Computed properties of MgZn3Se2Te2 (Amm2)

This crystal was derived from PbCd3Se2Te2 (Amm2; itself made from CdTe by substitution) by replacing Cd by Zn, then replacing Pb by Mg.

How was it computed?
Structure relaxed by r2SCAN in a DFT program. Also run on that structure: the hybrid HSE06. Relaxed separately: PBEsol and the machine-learned potential PET-OMAD-S.

Computing times, on virtual CPUs of a shared AMD EPYC server
Method | k-points | One run
r2SCAN | 6×4×4 | 74 s on 1 CPU
PBEsol | 6×4×4 | 45 s on 1 CPU
DD-r2SCANH | 4×2×2 | 79 s on 1 CPU
HSE06 | 4×2×2 | 72 s on 1 CPU
PET-OMAD-S | n/a | under 1 s on 1 CPU
One run is the wall time to compute the 8-atom cell from scratch, at fixed geometry with those k-points, plus any analysis of its bands, orbitals and charges, which differs between methods. One run of DD-r2SCANH leaves out the run for its permittivity. Semilocal runs correct the energies, forces and stresses of HSE06 for a coarse k-mesh, and a single run's time leaves them out.

The cell's proportions changed by 22% as it relaxed. Spin-orbit coupling is left out of the properties listed below, though the crystal holds Te. The HSE06 k-mesh is coarse, which can put its gap about 0.05 eV off.

Where are the atoms?
data_MgZn3Se2Te2
_symmetry_space_group_name_H-M 'Amm2'
_symmetry_Int_Tables_number 38
_cell_length_a 4.21
_cell_length_b 8.492
_cell_length_c 11.911
_cell_angle_alpha 90
_cell_angle_beta 90
_cell_angle_gamma 90
loop_
_atom_site_label
_atom_site_fract_x
_atom_site_fract_y
_atom_site_fract_z
Se1 0 0.2594 0.1271
Zn1 0.5 0.2527 0.2412
Zn2 0 0 0.5067
Te1 0.5 0 0.3719
Te2 0.5 0 0.8697
Mg1 0 0 0.015

Mg has 2 Se at 2.58 and 2 Te at 2.72 Å; Zn has 2 Se at 2.50 to 2.51 and 2 Te at 2.60 to 2.65 Å.

What is known of its stability?
At 0 K, r2SCAN finds no imaginary vibration at the zone centre.

What does the calculation predict?
Property | r2SCAN | HSE06 | PBEsol | PET-OMAD-S
Band gap (eV) | 1.58 | 2.03 | 0.99 | n/a
Formation energy (eV/atom) | −0.807 | n/a | −0.620 | −0.626
Volume per atom (Å³) | 26.61 | n/a | 26.13 | 26.18
Mean static permittivity | 9.5 | n/a | n/a | n/a
Bulk modulus (GPa) | n/a | n/a | 52 | 50
Harmonic-mean electron mass (m_e) | 0.140 | 0.147 | 0.101 | n/a

In r2SCAN the gap is direct; the valence edge is mainly Te p and Se p.